Ca3Ag3Sb2As (P-62m)

Ca3Ag3Sb2As was derived from Ca3Ag3P2As (P-62m; itself made from CaAgP by substitution) by replacing P by Sb.

The geometry is from PBEsol (VASP, 450 eV cutoff) under symmetry constraints. Values from the machine-learned potential PET-OMAD-S+D3(BJ) follow a separate relaxation.

Computing times, on virtual CPUs of a shared server
Method | k-points | One run
PBEsol (VASP) | 4×4×6 | 2.2 min on 1 CPU
r2SCAN (VASP) | 4×4×6 | 7.5 min on 1 CPU
PBE0 (VASP) | 2×2×3 | 11 min on 1 CPU
PET-OMAD-S+D3(BJ) | n/a | under 1 s on 1 CPU
One run is the wall time to compute the 9-atom cell from scratch, at fixed geometry with those k-points, plus any analysis of its bands, orbitals and charges, which differs between methods.

The crystal is hexagonal, P-62m (No. 189), with a = 7.320 Å, c = 4.438 Å. Its sites are Sb 2c (1/3, 2/3, 0); Ca 3g (0, 0.5986, 1/2); As 1b (0, 0, 1/2); Ag 3f (0, 0.2396, 0).

At 0 K, PBEsol finds no imaginary vibration at the zone centre.

Method | Formation energy (eV/atom) | Volume per atom (Å³) | Bulk modulus (GPa)
PBEsol | −0.732 | 22.89 | n/a
PET-OMAD-S+D3(BJ) | −0.765 | 21.60 | 67

It has no band gap in PBEsol.